Relaxed structures: Cu3V2O8

In Cu3V2O8, one Cu atom in 6 (5-fold site) was replaced by Be or B. All runs used one cell of 26 atoms, in which the atoms and the lattice relaxed.

Cu3V2O8 (P-1), spin-polarized, relaxed in r2SCAN+D3(BJ)-ATM:
{"group": "P-1", "cell": {"a": 5.066, "b": 5.366, "c": 6.481, "alpha": 68.74, "beta": 87.35, "gamma": 68.96}, "sites": [["Cu", "1a", 0, 0, 0], ["Cu", "2i", 0.2638, 0.1853, 0.3313], ["O", "2i", 0.1387, 0.6768, 0.6466], ["O", "2i", 0.2267, 0.1996, 0.0332], ["O", "2i", 0.3105, 0.6395, 0.1686], ["O", "2i", 0.377, 0.1395, 0.6242], ["V", "2i", 0.3671, 0.346, 0.7836]]}

Cu3V2O8 (P-1), spin-polarized, relaxed in HISS:
{"group": "P-1", "cell": {"a": 5.093, "b": 5.471, "c": 6.467, "alpha": 70.09, "beta": 88.21, "gamma": 68.56}, "sites": [["Cu", "1a", 0, 0, 0], ["Cu", "2i", 0.2694, 0.1894, 0.3263], ["O", "2i", 0.1369, 0.6601, 0.6586], ["O", "2i", 0.228, 0.1986, 0.028], ["O", "2i", 0.3181, 0.649, 0.1636], ["O", "2i", 0.3811, 0.146, 0.6209], ["V", "2i", 0.3645, 0.3423, 0.7855]]}

Be substituting for Cu (5-fold site) in Cu3V2O8 (P-1), 1 in 6, spin-polarized, relaxed in r2SCAN:
26
Lattice="-3.1384 4.6931 0.1209 -1.9714 -2.3545 6.1151 5.2755 2.4593 6.0798" pbc="T T T"
O -2.162 3.197 1.072
O 0.368 2.55 2.105
O -2.732 2.225 3.668
O 2.444 2.431 3.683
O 0.094 0.203 4.056
Cu -1.854 0.527 4.263
Cu 0.024 5.37 4.29
V -2.49 3.488 4.838
V 2.689 3.661 4.878
O -0.756 3.743 5.13
O -1.576 1.449 5.955
O 3.574 1.384 5.976
Cu 2.121 7.022 6.133
Cu 0.088 2.321 6.161
O -3.505 3.17 6.206
O 1.719 3.281 6.334
O 0.865 0.836 7.26
V 2.616 1.129 7.447
V -2.508 1.386 7.47
Cu 2.051 4.137 8.018
O 0.089 4.465 8.238
Be 0.014 -0.226 8.254
O -2.474 2.813 8.52
O 2.95 2.403 8.571
O 0.139 2.692 10.351
O 2.419 1.471 11.272

Be substituting for Cu (5-fold site) in Cu3V2O8 (P-1), 1 in 6, spin-polarized, relaxed in PBEsol (doubtful):
26
Lattice="-3.1167 4.6605 0.1578 -1.9806 -2.3055 6.1225 5.2512 2.4976 6.1058" pbc="T T T"
O -2.169 3.176 1.098
O 0.376 2.586 2.1
O -2.732 2.207 3.705
O 2.441 2.473 3.695
O 0.095 0.195 4.096
Cu -1.851 0.513 4.29
Cu 0.009 5.365 4.338
V -2.465 3.441 4.896
V 2.673 3.669 4.925
O -0.712 3.742 5.165
O 3.556 1.439 5.976
O -1.566 1.512 5.954
Cu 0.082 2.341 6.203
Cu 2.108 7.02 6.19
O -3.496 3.144 6.286
O 1.701 3.292 6.395
O 0.848 0.887 7.274
V 2.603 1.201 7.462
V -2.533 1.467 7.491
Cu 2.034 4.178 8.068
Be -0.005 -0.158 8.276
O 0.093 4.492 8.283
O 2.959 2.459 8.596
O -2.506 2.867 8.578
O 0.108 2.758 10.427
O 2.408 1.551 11.322

Be substituting for Cu (5-fold site) in Cu3V2O8 (P-1), 1 in 6, spin-polarized, relaxed in r2SCAN+D3(BJ)-ATM:
26
Lattice="-3.1309 4.6742 0.1108 -1.9493 -2.3458 6.088 5.2749 2.4447 6.0695" pbc="T T T"
O -2.162 3.181 1.063
O 0.36 2.511 2.103
O -2.732 2.218 3.656
O 2.44 2.421 3.671
O 0.118 0.221 4.038
Cu -1.829 0.529 4.235
Cu 0.044 5.348 4.269
V -2.471 3.484 4.815
V 2.696 3.65 4.86
O -0.736 3.724 5.104
O -1.558 1.437 5.93
O 3.583 1.368 5.958
Cu 0.102 2.307 6.135
Cu 2.131 6.993 6.116
O -3.482 3.177 6.187
O 1.728 3.266 6.313
O 0.874 0.83 7.233
V 2.623 1.117 7.424
V -2.484 1.362 7.443
Cu 2.051 4.115 7.998
Be 0.028 -0.243 8.218
O 0.093 4.43 8.209
O 2.975 2.392 8.539
O -2.439 2.79 8.484
O 0.179 2.694 10.304
O 2.448 1.46 11.229

B substituting for Cu (5-fold site) in Cu3V2O8 (P-1), 1 in 6, spin-polarized, relaxed in r2SCAN:
26
Lattice="-3.1889 5.07 0.068 -1.7998 -2.4804 6.0353 5.2179 2.4904 6.0917" pbc="T T T"
O -2.255 3.492 1.086
O 0.426 2.671 2.059
O 2.3 2.543 3.531
O -2.672 2.287 3.636
O 0.074 -0.087 3.984
Cu -1.643 0.707 4.076
Cu 0.113 5.602 4.185
V -2.479 3.629 4.754
V 2.642 3.777 4.834
O -0.797 3.992 5.1
O -1.443 1.508 5.82
O 3.461 1.415 5.886
Cu 0.054 2.566 6.115
Cu 1.961 7.41 6.132
O -3.374 3.272 6.177
O 1.686 3.472 6.289
V -2.407 1.482 7.312
O 0.788 1.042 7.404
V 2.654 1.227 7.431
Cu 1.973 4.316 7.991
O 0.102 4.968 8.198
B -0.05 0.392 8.332
O 3.017 2.567 8.429
O -2.077 2.688 8.406
O 0.329 2.722 10.235
O 2.509 1.399 11.198

B substituting for Cu (5-fold site) in Cu3V2O8 (P-1), 1 in 6, spin-polarized, relaxed in PBEsol (doubtful):
26
Lattice="-3.1739 5.0183 0.1169 -1.8468 -2.4316 6.0273 5.2168 2.5385 6.0826" pbc="T T T"
O -2.263 3.454 1.123
O 0.454 2.696 2.023
O -2.699 2.244 3.672
O 0.054 -0.106 4.024
Cu -1.713 0.623 4.154
Cu 0.095 5.547 4.251
V -2.473 3.555 4.816
V 2.651 3.775 4.845
O -0.774 3.992 5.146
O 3.46 1.507 5.828
O -1.466 1.602 5.811
Cu 0.055 2.587 6.145
Cu 1.969 7.412 6.164
O -3.4 3.231 6.252
O 1.691 3.486 6.314
V -2.471 1.552 7.326
O 0.769 1.123 7.38
V 2.641 1.321 7.393
Cu 1.983 4.389 7.992
O 0.094 4.988 8.176
B -0.075 0.473 8.308
O 3.018 2.611 8.44
O -2.171 2.708 8.483
O 0.475 0.143 9.544
O 0.258 2.76 10.254
O 2.484 1.518 11.195

B substituting for Cu (5-fold site) in Cu3V2O8 (P-1), 1 in 6, spin-polarized, relaxed in r2SCAN+D3(BJ)-ATM:
26
Lattice="-3.1813 5.0298 0.0661 -1.7701 -2.4465 6.0057 5.2201 2.4775 6.0969" pbc="T T T"
O -2.255 3.47 1.082
O 0.414 2.622 2.077
O 2.292 2.505 3.546
O -2.662 2.282 3.627
O 0.118 -0.041 3.952
Cu -1.618 0.71 4.054
Cu 0.137 5.587 4.167
V -2.447 3.63 4.732
V 2.65 3.753 4.835
O -0.762 3.97 5.081
O -1.422 1.494 5.8
O 3.475 1.412 5.88
Cu 0.072 2.55 6.108
Cu 1.976 7.37 6.139
O -3.342 3.294 6.156
O 1.7 3.454 6.292
V -2.375 1.47 7.291
O 0.8 1.037 7.391
V 2.666 1.223 7.421
Cu 1.973 4.288 7.995
O 0.108 4.919 8.192
B -0.032 0.38 8.318
O 3.043 2.557 8.417
O -2.031 2.688 8.365
O 0.37 2.726 10.193
O 2.548 1.416 11.161

B substituting for Cu (5-fold site) in Cu3V2O8 (P-1), 1 in 6, spin-polarized, relaxed in HISS:
26
Lattice="-3.1649 5.1764 0.024 -1.8429 -2.6217 6.1252 5.1917 2.4981 6.0822" pbc="T T T"
O -2.245 3.552 1.066
O -2.562 2.293 3.59
O 0.004 -0.28 4.105
Cu -1.637 0.676 4.099
Cu 0.069 5.549 4.17
V -2.487 3.568 4.767
V 2.625 3.861 4.824
O -0.873 3.945 5.178
O -1.438 1.471 5.845
O 3.391 1.364 6.012
Cu 0.048 2.554 6.142
O -3.411 3.089 6.118
Cu 1.925 7.427 6.058
O 1.648 3.536 6.268
V -2.461 1.467 7.299
O 0.756 1.06 7.441
V 2.617 1.185 7.511
Cu 2.079 4.353 7.941
O -1.408 0.201 8.066
O 0.102 5.088 8.236
B -0.11 0.43 8.354
O -2.151 2.625 8.364
O 2.953 2.548 8.462
O 0.387 0.139 9.602
O 0.407 2.7 10.425
O 2.407 1.19 11.308
